Relaxed structures: W3NbS4Te4

In W3NbS4Te4, every Nb atom was replaced by V or Sn. Each began in the structure of W3NbS4Te4, and the atoms and the lattice relaxed within its symmetry.

W3NbS4Te4 (P3m1), relaxed in PBE+D3(BJ) (GPAW):
{"group": "P3m1", "cell": {"a": 3.349, "c": 25.549}, "sites": [["Nb", "1a", 0, 0, 0.1337], ["S", "1a", 0, 0, 0.4384], ["S", "1a", 0, 0, 0.937], ["S", "1c", "2/3", "1/3", 0.192], ["S", "1c", "2/3", "1/3", 0.6873], ["Te", "1a", 0, 0, 0.3059], ["Te", "1a", 0, 0, 0.8048], ["Te", "1c", "2/3", "1/3", 0.0558], ["Te", "1c", "2/3", "1/3", 0.5549], ["W", "1a", 0, 0, 0.6297], ["W", "1c", "2/3", "1/3", 0.3808], ["W", "1c", "2/3", "1/3", 0.8796]]}

W3SnS4Te4 (P3m1), unstable to distortion according to a learned potential, relaxed in PBE+D3(BJ) (GPAW):
{"group": "P3m1", "cell": {"a": 3.349, "c": 26.77}, "sites": [["S", "1a", 0, 0, 0.4452], ["S", "1a", 0, 0, 0.9211], ["S", "1c", "2/3", "1/3", 0.2109], ["S", "1c", "2/3", "1/3", 0.6826], ["Sn", "1a", 0, 0, 0.1491], ["Te", "1a", 0, 0, 0.3187], ["Te", "1a", 0, 0, 0.7949], ["Te", "1c", "2/3", "1/3", 0.0368], ["Te", "1c", "2/3", "1/3", 0.5562], ["W", "1a", 0, 0, 0.6276], ["W", "1c", "2/3", "1/3", 0.3904], ["W", "1c", "2/3", "1/3", 0.8664]]}
